Relaxed structures: InGaPSb

In InGaPSb, every Ga atom was replaced by B or Al. Each began in the structure of InGaPSb, and the atoms and the lattice relaxed within its symmetry.

InGaPSb (P3m1), relaxed in PBEsol (VASP):
{"group": "P3m1", "cell": {"a": 4.227, "c": 20.905}, "sites": [["Ga", "1a", 0, 0, 0.5308], ["Ga", "1b", "1/3", "2/3", 0.8172], ["Ga", "1c", "2/3", "1/3", 0.6741], ["In", "1a", 0, 0, 0.9688], ["In", "1b", "1/3", "2/3", 0.3528], ["In", "1c", "2/3", "1/3", 0.1614], ["P", "1a", 0, 0, 0.6431], ["P", "1b", "1/3", "2/3", 0.9306], ["P", "1c", "2/3", "1/3", 0.7872], ["Sb", "1a", 0, 0, 0.1036], ["Sb", "1b", "1/3", "2/3", 0.4859], ["Sb", "1c", "2/3", "1/3", 0.2943]]}

InGaPSb (P3m1), relaxed in LDA (SIESTA):
{"group": "P3m1", "cell": {"a": 4.208, "c": 20.765}, "sites": [["Ga", "1a", 0, 0, 0.5302], ["Ga", "1b", "1/3", "2/3", 0.8171], ["Ga", "1c", "2/3", "1/3", 0.6737], ["In", "1a", 0, 0, 0.9694], ["In", "1b", "1/3", "2/3", 0.3525], ["In", "1c", "2/3", "1/3", 0.1615], ["P", "1a", 0, 0, 0.643], ["P", "1b", "1/3", "2/3", 0.931], ["P", "1c", "2/3", "1/3", 0.7874], ["Sb", "1a", 0, 0, 0.1041], ["Sb", "1b", "1/3", "2/3", 0.4856], ["Sb", "1c", "2/3", "1/3", 0.2944]]}

InBPSb (P3m1), unstable to distortion according to a learned potential, relaxed in PBE (Quantum ESPRESSO):
{"group": "P3m1", "cell": {"a": 3.281, "c": 26.778}, "sites": [["B", "1a", 0, 0, 0.5869], ["B", "1b", "1/3", "2/3", 0.7806], ["B", "1c", "2/3", "1/3", 0.6826], ["In", "1a", 0, 0, 0.9394], ["In", "1b", "1/3", "2/3", 0.4097], ["In", "1c", "2/3", "1/3", 0.1758], ["P", "1a", 0, 0, 0.658], ["P", "1b", "1/3", "2/3", 0.8536], ["P", "1c", "2/3", "1/3", 0.7562], ["Sb", "1a", 0, 0, 0.0659], ["Sb", "1b", "1/3", "2/3", 0.5418], ["Sb", "1c", "2/3", "1/3", 0.2994]]}

InBPSb (P3m1), unstable to distortion according to a learned potential, relaxed in PBEsol (VASP):
{"group": "P3m1", "cell": {"a": 3.238, "c": 26.269}, "sites": [["B", "1a", 0, 0, 0.5851], ["B", "1b", "1/3", "2/3", 0.7817], ["B", "1c", "2/3", "1/3", 0.6823], ["In", "1a", 0, 0, 0.942], ["In", "1b", "1/3", "2/3", 0.4093], ["In", "1c", "2/3", "1/3", 0.1765], ["P", "1a", 0, 0, 0.6573], ["P", "1b", "1/3", "2/3", 0.8558], ["P", "1c", "2/3", "1/3", 0.7569], ["Sb", "1a", 0, 0, 0.0659], ["Sb", "1b", "1/3", "2/3", 0.5387], ["Sb", "1c", "2/3", "1/3", 0.2985]]}

InBPSb (P3m1), unstable to distortion according to a learned potential, relaxed in LDA (SIESTA):
{"group": "P3m1", "cell": {"a": 3.245, "c": 25.921}, "sites": [["B", "1a", 0, 0, 0.5821], ["B", "1b", "1/3", "2/3", 0.7812], ["B", "1c", "2/3", "1/3", 0.6806], ["In", "1a", 0, 0, 0.9425], ["In", "1b", "1/3", "2/3", 0.4138], ["In", "1c", "2/3", "1/3", 0.1788], ["P", "1a", 0, 0, 0.6554], ["P", "1b", "1/3", "2/3", 0.8566], ["P", "1c", "2/3", "1/3", 0.7562], ["Sb", "1a", 0, 0, 0.0665], ["Sb", "1b", "1/3", "2/3", 0.5374], ["Sb", "1c", "2/3", "1/3", 0.299]]}

InAlPSb (P3m1), relaxed in PBE (Quantum ESPRESSO):
{"group": "P3m1", "cell": {"a": 4.283, "c": 21.165}, "sites": [["Al", "1a", 0, 0, 0.5311], ["Al", "1b", "1/3", "2/3", 0.8177], ["Al", "1c", "2/3", "1/3", 0.6748], ["In", "1a", 0, 0, 0.9688], ["In", "1b", "1/3", "2/3", 0.352], ["In", "1c", "2/3", "1/3", 0.161], ["P", "1a", 0, 0, 0.6437], ["P", "1b", "1/3", "2/3", 0.9301], ["P", "1c", "2/3", "1/3", 0.7874], ["Sb", "1a", 0, 0, 0.1036], ["Sb", "1b", "1/3", "2/3", 0.4856], ["Sb", "1c", "2/3", "1/3", 0.2943]]}

InAlPSb (P3m1), relaxed in PBEsol (VASP):
{"group": "P3m1", "cell": {"a": 4.234, "c": 20.904}, "sites": [["Al", "1a", 0, 0, 0.5309], ["Al", "1b", "1/3", "2/3", 0.8177], ["Al", "1c", "2/3", "1/3", 0.6747], ["In", "1a", 0, 0, 0.9691], ["In", "1b", "1/3", "2/3", 0.3515], ["In", "1c", "2/3", "1/3", 0.1609], ["P", "1a", 0, 0, 0.6442], ["P", "1b", "1/3", "2/3", 0.9309], ["P", "1c", "2/3", "1/3", 0.7881], ["Sb", "1a", 0, 0, 0.1036], ["Sb", "1b", "1/3", "2/3", 0.4846], ["Sb", "1c", "2/3", "1/3", 0.2938]]}

InAlPSb (P3m1), relaxed in LDA (SIESTA):
{"group": "P3m1", "cell": {"a": 4.213, "c": 20.763}, "sites": [["Al", "1a", 0, 0, 0.5301], ["Al", "1b", "1/3", "2/3", 0.8177], ["Al", "1c", "2/3", "1/3", 0.6742], ["In", "1a", 0, 0, 0.9698], ["In", "1b", "1/3", "2/3", 0.3514], ["In", "1c", "2/3", "1/3", 0.1611], ["P", "1a", 0, 0, 0.6437], ["P", "1b", "1/3", "2/3", 0.9312], ["P", "1c", "2/3", "1/3", 0.7881], ["Sb", "1a", 0, 0, 0.1041], ["Sb", "1b", "1/3", "2/3", 0.4846], ["Sb", "1c", "2/3", "1/3", 0.294]]}

InAlPSb (P3m1), held on the lattice of InGaPSb, relaxed in PBE (Quantum ESPRESSO):
{"group": "P3m1", "cell": {"a": 4.292, "c": 21.2}, "sites": [["Al", "1a", 0, 0, 0.5315], ["Al", "1b", "1/3", "2/3", 0.8173], ["Al", "1c", "2/3", "1/3", 0.6749], ["In", "1a", 0, 0, 0.968], ["In", "1b", "1/3", "2/3", 0.3525], ["In", "1c", "2/3", "1/3", 0.1609], ["P", "1a", 0, 0, 0.6439], ["P", "1b", "1/3", "2/3", 0.9297], ["P", "1c", "2/3", "1/3", 0.7875], ["Sb", "1a", 0, 0, 0.1033], ["Sb", "1b", "1/3", "2/3", 0.4861], ["Sb", "1c", "2/3", "1/3", 0.2944]]}

InAlPSb (P3m1), held on the lattice of InGaPSb, relaxed in PBEsol (VASP):
{"group": "P3m1", "cell": {"a": 4.227, "c": 20.906}, "sites": [["Al", "1a", 0, 0, 0.5313], ["Al", "1b", "1/3", "2/3", 0.8175], ["Al", "1c", "2/3", "1/3", 0.6747], ["In", "1a", 0, 0, 0.9685], ["In", "1b", "1/3", "2/3", 0.3519], ["In", "1c", "2/3", "1/3", 0.1609], ["P", "1a", 0, 0, 0.6444], ["P", "1b", "1/3", "2/3", 0.9307], ["P", "1c", "2/3", "1/3", 0.7881], ["Sb", "1a", 0, 0, 0.1032], ["Sb", "1b", "1/3", "2/3", 0.4849], ["Sb", "1c", "2/3", "1/3", 0.2937]]}

InAlPSb (P3m1), held on the lattice of InGaPSb, relaxed in LDA (SIESTA):
{"group": "P3m1", "cell": {"a": 4.208, "c": 20.766}, "sites": [["Al", "1a", 0, 0, 0.5305], ["Al", "1b", "1/3", "2/3", 0.8175], ["Al", "1c", "2/3", "1/3", 0.6743], ["In", "1a", 0, 0, 0.9691], ["In", "1b", "1/3", "2/3", 0.3519], ["In", "1c", "2/3", "1/3", 0.1611], ["P", "1a", 0, 0, 0.644], ["P", "1b", "1/3", "2/3", 0.931], ["P", "1c", "2/3", "1/3", 0.7881], ["Sb", "1a", 0, 0, 0.1037], ["Sb", "1b", "1/3", "2/3", 0.4849], ["Sb", "1c", "2/3", "1/3", 0.294]]}
